Relaxed structures: TiW2CN2

In TiW2CN2, every W atom was replaced by V, Cr, Nb or Mo. Each began in the structure of TiW2CN2, and the atoms and the lattice relaxed within its symmetry.

TiW2CN2 (P3m1), relaxed in BEEF-vdW (VASP):
{"group": "P3m1", "cell": {"a": 2.901, "c": 8.513}, "sites": [["C", "1a", 0, 0, 0.6614], ["N", "1a", 0, 0, 0.0072], ["N", "1a", 0, 0, 0.33], ["Ti", "1b", "1/3", "2/3", 0.8321], ["W", "1b", "1/3", "2/3", 0.1649], ["W", "1b", "1/3", "2/3", 0.5044]]}

TiW2CN2 (P3m1), relaxed in AM05 (VASP):
{"group": "P3m1", "cell": {"a": 2.87, "c": 8.402}, "sites": [["C", "1a", 0, 0, 0.6619], ["N", "1a", 0, 0, 0.0064], ["N", "1a", 0, 0, 0.3303], ["Ti", "1b", "1/3", "2/3", 0.8329], ["W", "1b", "1/3", "2/3", 0.1648], ["W", "1b", "1/3", "2/3", 0.5036]]}

TiW2CN2 (P3m1), relaxed in r2SCAN+rVV10 (our DFT code):
{"group": "P3m1", "cell": {"a": 2.879, "c": 8.446}, "sites": [["C", "1a", 0, 0, 0.661], ["N", "1a", 0, 0, 0.0077], ["N", "1a", 0, 0, 0.3299], ["Ti", "1b", "1/3", "2/3", 0.8326], ["W", "1b", "1/3", "2/3", 0.1651], ["W", "1b", "1/3", "2/3", 0.5038]]}

TiV2CN2 (P3m1), spin-polarized, relaxed in PBEsol (our DFT code):
{"group": "P3m1", "cell": {"a": 2.793, "c": 7.966}, "sites": [["C", "1a", 0, 0, 0.6569], ["N", "1a", 0, 0, 0.0114], ["N", "1a", 0, 0, 0.3298], ["Ti", "1b", "1/3", "2/3", 0.834], ["V", "1b", "1/3", "2/3", 0.1694], ["V", "1b", "1/3", "2/3", 0.4984]]}

TiV2CN2 (P3m1), spin-polarized, relaxed in BEEF-vdW (VASP):
{"group": "P3m1", "cell": {"a": 2.829, "c": 8.06}, "sites": [["C", "1a", 0, 0, 0.6569], ["N", "1a", 0, 0, 0.0112], ["N", "1a", 0, 0, 0.3298], ["Ti", "1b", "1/3", "2/3", 0.8336], ["V", "1b", "1/3", "2/3", 0.1695], ["V", "1b", "1/3", "2/3", 0.499]]}

TiV2CN2 (P3m1), spin-polarized, relaxed in AM05 (VASP):
{"group": "P3m1", "cell": {"a": 2.79, "c": 7.959}, "sites": [["C", "1a", 0, 0, 0.6571], ["N", "1a", 0, 0, 0.0112], ["N", "1a", 0, 0, 0.3299], ["Ti", "1b", "1/3", "2/3", 0.834], ["V", "1b", "1/3", "2/3", 0.1692], ["V", "1b", "1/3", "2/3", 0.4986]]}

TiV2CN2 (P3m1), spin-polarized, relaxed in r2SCAN+rVV10 (our DFT code):
{"group": "P3m1", "cell": {"a": 2.809, "c": 8.02}, "sites": [["C", "1a", 0, 0, 0.6547], ["N", "1a", 0, 0, 0.0128], ["N", "1a", 0, 0, 0.3291], ["Ti", "1b", "1/3", "2/3", 0.8355], ["V", "1b", "1/3", "2/3", 0.1701], ["V", "1b", "1/3", "2/3", 0.4979]]}

TiV2CN2 (P3m1), spin-polarized, relaxed in HSE06 (our DFT code):
{"group": "P3m1", "cell": {"a": 2.797, "c": 7.994}, "sites": [["C", "1a", 0, 0, 0.6529], ["N", "1a", 0, 0, 0.0129], ["N", "1a", 0, 0, 0.3295], ["Ti", "1b", "1/3", "2/3", 0.8376], ["V", "1b", "1/3", "2/3", 0.1701], ["V", "1b", "1/3", "2/3", 0.497]]}

TiCr2CN2 (P3m1), spin-polarized, relaxed in PBEsol (our DFT code):
{"group": "P3m1", "cell": {"a": 2.719, "c": 7.929}, "sites": [["C", "1a", 0, 0, 0.6488], ["Cr", "1b", "1/3", "2/3", 0.1717], ["Cr", "1b", "1/3", "2/3", 0.4938], ["N", "1a", 0, 0, 0.0181], ["N", "1a", 0, 0, 0.3323], ["Ti", "1b", "1/3", "2/3", 0.8352]]}

TiCr2CN2 (P3m1), spin-polarized, relaxed in BEEF-vdW (VASP):
{"group": "P3m1", "cell": {"a": 2.757, "c": 8.016}, "sites": [["C", "1a", 0, 0, 0.6493], ["Cr", "1b", "1/3", "2/3", 0.1716], ["Cr", "1b", "1/3", "2/3", 0.4948], ["N", "1a", 0, 0, 0.0174], ["N", "1a", 0, 0, 0.3323], ["Ti", "1b", "1/3", "2/3", 0.8346]]}

TiCr2CN2 (P3m1), spin-polarized, relaxed in AM05 (VASP):
{"group": "P3m1", "cell": {"a": 2.714, "c": 7.922}, "sites": [["C", "1a", 0, 0, 0.6487], ["Cr", "1b", "1/3", "2/3", 0.1719], ["Cr", "1b", "1/3", "2/3", 0.4938], ["N", "1a", 0, 0, 0.0182], ["N", "1a", 0, 0, 0.3323], ["Ti", "1b", "1/3", "2/3", 0.8351]]}

TiCr2CN2 (P3m1), spin-polarized, relaxed in r2SCAN+rVV10 (our DFT code):
{"group": "P3m1", "cell": {"a": 2.736, "c": 7.942}, "sites": [["C", "1a", 0, 0, 0.6484], ["Cr", "1b", "1/3", "2/3", 0.1717], ["Cr", "1b", "1/3", "2/3", 0.4945], ["N", "1a", 0, 0, 0.0182], ["N", "1a", 0, 0, 0.3321], ["Ti", "1b", "1/3", "2/3", 0.835]]}

TiCr2CN2 (P3m1), spin-polarized, relaxed in HSE06 (our DFT code) (doubtful):
{"group": "P3m1", "cell": {"a": 2.756, "c": 7.892}, "sites": [["C", "1a", 0, 0, 0.6476], ["Cr", "1b", "1/3", "2/3", 0.1685], ["Cr", "1b", "1/3", "2/3", 0.4952], ["N", "1a", 0, 0, 0.014], ["N", "1a", 0, 0, 0.339], ["Ti", "1b", "1/3", "2/3", 0.8356]]}

TiNb2CN2 (P3m1), spin-polarized, relaxed in r2SCAN (our DFT code):
{"group": "P3m1", "cell": {"a": 2.975, "c": 8.433}, "sites": [["C", "1a", 0, 0, 0.6708], ["N", "1a", 0, 0, 0.0001], ["N", "1a", 0, 0, 0.3295], ["Nb", "1b", "1/3", "2/3", 0.1631], ["Nb", "1b", "1/3", "2/3", 0.5051], ["Ti", "1b", "1/3", "2/3", 0.8315]]}

TiNb2CN2 (P3m1), spin-polarized, relaxed in PBEsol (our DFT code):
{"group": "P3m1", "cell": {"a": 2.954, "c": 8.384}, "sites": [["C", "1a", 0, 0, 0.6709], ["N", "1a", 0, 0, 0.3295], ["N", "1a", 0, 0, 0.9999], ["Nb", "1b", "1/3", "2/3", 0.1629], ["Nb", "1b", "1/3", "2/3", 0.5047], ["Ti", "1b", "1/3", "2/3", 0.832]]}

TiNb2CN2 (P3m1), spin-polarized, relaxed in BEEF-vdW (VASP):
{"group": "P3m1", "cell": {"a": 2.985, "c": 8.474}, "sites": [["C", "1a", 0, 0, 0.6704], ["N", "1a", 0, 0, 0.0004], ["N", "1a", 0, 0, 0.3296], ["Nb", "1b", "1/3", "2/3", 0.1631], ["Nb", "1b", "1/3", "2/3", 0.5052], ["Ti", "1b", "1/3", "2/3", 0.8314]]}

TiNb2CN2 (P3m1), spin-polarized, relaxed in AM05 (VASP):
{"group": "P3m1", "cell": {"a": 2.949, "c": 8.37}, "sites": [["C", "1a", 0, 0, 0.6709], ["N", "1a", 0, 0, 0.0001], ["N", "1a", 0, 0, 0.3295], ["Nb", "1b", "1/3", "2/3", 0.1628], ["Nb", "1b", "1/3", "2/3", 0.5047], ["Ti", "1b", "1/3", "2/3", 0.832]]}

TiNb2CN2 (P3m1), spin-polarized, relaxed in r2SCAN+rVV10 (our DFT code):
{"group": "P3m1", "cell": {"a": 2.969, "c": 8.423}, "sites": [["C", "1a", 0, 0, 0.6709], ["N", "1a", 0, 0, 0.3295], ["N", "1a", 0, 0, 0.9999], ["Nb", "1b", "1/3", "2/3", 0.1631], ["Nb", "1b", "1/3", "2/3", 0.505], ["Ti", "1b", "1/3", "2/3", 0.8317]]}

TiNb2CN2 (P3m1), spin-polarized, relaxed in HSE06 (our DFT code):
{"group": "P3m1", "cell": {"a": 2.958, "c": 8.384}, "sites": [["C", "1a", 0, 0, 0.6708], ["N", "1a", 0, 0, 0.3298], ["N", "1a", 0, 0, 0.9999], ["Nb", "1b", "1/3", "2/3", 0.163], ["Nb", "1b", "1/3", "2/3", 0.5051], ["Ti", "1b", "1/3", "2/3", 0.8314]]}

TiMo2CN2 (P3m1), spin-polarized, relaxed in BEEF-vdW (VASP):
{"group": "P3m1", "cell": {"a": 2.897, "c": 8.444}, "sites": [["C", "1a", 0, 0, 0.6617], ["Mo", "1b", "1/3", "2/3", 0.1655], ["Mo", "1b", "1/3", "2/3", 0.5031], ["N", "1a", 0, 0, 0.0059], ["N", "1a", 0, 0, 0.3306], ["Ti", "1b", "1/3", "2/3", 0.8331]]}

TiMo2CN2 (P3m1), spin-polarized, relaxed in AM05 (VASP):
{"group": "P3m1", "cell": {"a": 2.862, "c": 8.336}, "sites": [["C", "1a", 0, 0, 0.6619], ["Mo", "1b", "1/3", "2/3", 0.1655], ["Mo", "1b", "1/3", "2/3", 0.5023], ["N", "1a", 0, 0, 0.0058], ["N", "1a", 0, 0, 0.3308], ["Ti", "1b", "1/3", "2/3", 0.8338]]}

TiMo2CN2 (P3m1), spin-polarized, relaxed in r2SCAN+rVV10 (our DFT code):
{"group": "P3m1", "cell": {"a": 2.879, "c": 8.383}, "sites": [["C", "1a", 0, 0, 0.6617], ["Mo", "1b", "1/3", "2/3", 0.1654], ["Mo", "1b", "1/3", "2/3", 0.5028], ["N", "1a", 0, 0, 0.006], ["N", "1a", 0, 0, 0.3307], ["Ti", "1b", "1/3", "2/3", 0.8334]]}

TiV2CN2 (P3m1), held on the lattice of TiW2CN2, spin-polarized, relaxed in r2SCAN (our DFT code):
{"group": "P3m1", "cell": {"a": 2.885, "c": 8.459}, "sites": [["C", "1a", 0, 0, 0.6516], ["N", "1a", 0, 0, 0.0145], ["N", "1a", 0, 0, 0.3272], ["Ti", "1b", "1/3", "2/3", 0.8374], ["V", "1b", "1/3", "2/3", 0.1705], ["V", "1b", "1/3", "2/3", 0.4986]]}

TiV2CN2 (P3m1), held on the lattice of TiW2CN2, spin-polarized, relaxed in PBEsol (our DFT code):
{"group": "P3m1", "cell": {"a": 2.872, "c": 8.405}, "sites": [["C", "1a", 0, 0, 0.6547], ["N", "1a", 0, 0, 0.014], ["N", "1a", 0, 0, 0.328], ["Ti", "1b", "1/3", "2/3", 0.8345], ["V", "1b", "1/3", "2/3", 0.1699], ["V", "1b", "1/3", "2/3", 0.4989]]}

TiV2CN2 (P3m1), held on the lattice of TiW2CN2, spin-polarized, relaxed in BEEF-vdW (VASP):
{"group": "P3m1", "cell": {"a": 2.901, "c": 8.513}, "sites": [["C", "1a", 0, 0, 0.6538], ["N", "1a", 0, 0, 0.0142], ["N", "1a", 0, 0, 0.3275], ["Ti", "1b", "1/3", "2/3", 0.8349], ["V", "1b", "1/3", "2/3", 0.1702], ["V", "1b", "1/3", "2/3", 0.4994]]}

TiV2CN2 (P3m1), held on the lattice of TiW2CN2, spin-polarized, relaxed in AM05 (VASP):
{"group": "P3m1", "cell": {"a": 2.87, "c": 8.402}, "sites": [["C", "1a", 0, 0, 0.6549], ["N", "1a", 0, 0, 0.0139], ["N", "1a", 0, 0, 0.3281], ["Ti", "1b", "1/3", "2/3", 0.8342], ["V", "1b", "1/3", "2/3", 0.1698], ["V", "1b", "1/3", "2/3", 0.4991]]}

TiV2CN2 (P3m1), held on the lattice of TiW2CN2, spin-polarized, relaxed in r2SCAN+rVV10 (our DFT code):
{"group": "P3m1", "cell": {"a": 2.879, "c": 8.445}, "sites": [["C", "1a", 0, 0, 0.6518], ["N", "1a", 0, 0, 0.0145], ["N", "1a", 0, 0, 0.3274], ["Ti", "1b", "1/3", "2/3", 0.8374], ["V", "1b", "1/3", "2/3", 0.1705], ["V", "1b", "1/3", "2/3", 0.4985]]}

TiV2CN2 (P3m1), held on the lattice of TiW2CN2, spin-polarized, relaxed in HSE06 (our DFT code):
{"group": "P3m1", "cell": {"a": 2.871, "c": 8.424}, "sites": [["C", "1a", 0, 0, 0.6505], ["N", "1a", 0, 0, 0.0135], ["N", "1a", 0, 0, 0.3281], ["Ti", "1b", "1/3", "2/3", 0.84], ["V", "1b", "1/3", "2/3", 0.1706], ["V", "1b", "1/3", "2/3", 0.4974]]}
